Computed properties of MgZn2SSe2 (Cm)

MgZn2SSe2 was built from CdZn2SSe2 (Cm; itself made from ZnSe by substitution) by replacing Cd by Mg.

How was it computed?
Our DFT code relaxed the cell in r2SCAN, with our DFT code's soft PAW datasets, plane waves to 500 eV, Gaussian smearing of 0.02 eV. That geometry also served for the hybrid HSE06 (our DFT code).

Computing times, on virtual CPUs of a shared AMD EPYC server
Method | k-points | One run
r2SCAN (our DFT code) | 6×6×5 | 66 s on 1 CPU
r2SCAN+D3(BJ)-ATM (our DFT code) | 6×6×5 | 32 s on 1 CPU
MGGAC (VASP) | 6×6×5 | not given
HSE06 (our DFT code) | 4×4×3 | 54 s on 1 CPU
HSEsol (our DFT code) | 4×4×3 | 54 s on 1 CPU
One run is the wall time to compute the 6-atom cell from scratch, at fixed geometry with those k-points, plus any analysis of its bands, orbitals and charges, which differs between methods.

The formation energy's elemental references include the S8 molecule. For the thermal conductivity, force constants were fitted to randomly displaced supercells, with k-meshes of their own, for the phonons' Boltzmann equation with three-phonon, four-phonon and isotope scattering. The crystal is perfect, ordered and at its 0 K volume, and conduction and scattering by electrons are left out. With r2SCAN or PBEsol, half of about 90 measured crystals came within a fifth and nine in ten within a factor of 2, not counting the softest and most anharmonic, for which no value is given. A random alloy can conduct several times less than an ordered one, and tens of times less if its masses differ widely. A learned potential lacks long-range dipole forces, and is typically 10 to 25% from DFT.

Where are the atoms?
The crystal is monoclinic, Cm (No. 8), with a = 13.299 Å, b = 3.994 Å, c = 5.667 Å, β = 115.0°. Its sites are S 2a (0.4949, 0, 0.236); Zn 2a (0.9981, 0, 0.012), 2a (0.3408, 0, 0.332); Se 2a (0.8396, 0, 0.583), 2a (0.1662, 0, 0.935); Mg 2a (0.6604, 0, 0.652).

What does the calculation predict?
Property | Method and value
Band gap (eV) | r2SCAN gives 2.44, HSE06 gives 2.95
Formation energy (eV/atom) | r2SCAN gives −1.088
Volume per atom (Å³) | r2SCAN gives 22.73
Mean lattice thermal conductivity at 300 K (W/(m K)) | r2SCAN gives 12.16

In r2SCAN the gap is direct; the valence edge is mainly Se p; the conduction edge is mainly Zn s, Mg s and Se s. Local-orbital PBEsol in the program GPAW disagrees on the band gap, giving 1.70 eV.

What is known of its stability?
At 0 K, r2SCAN finds no imaginary vibration at the zone centre.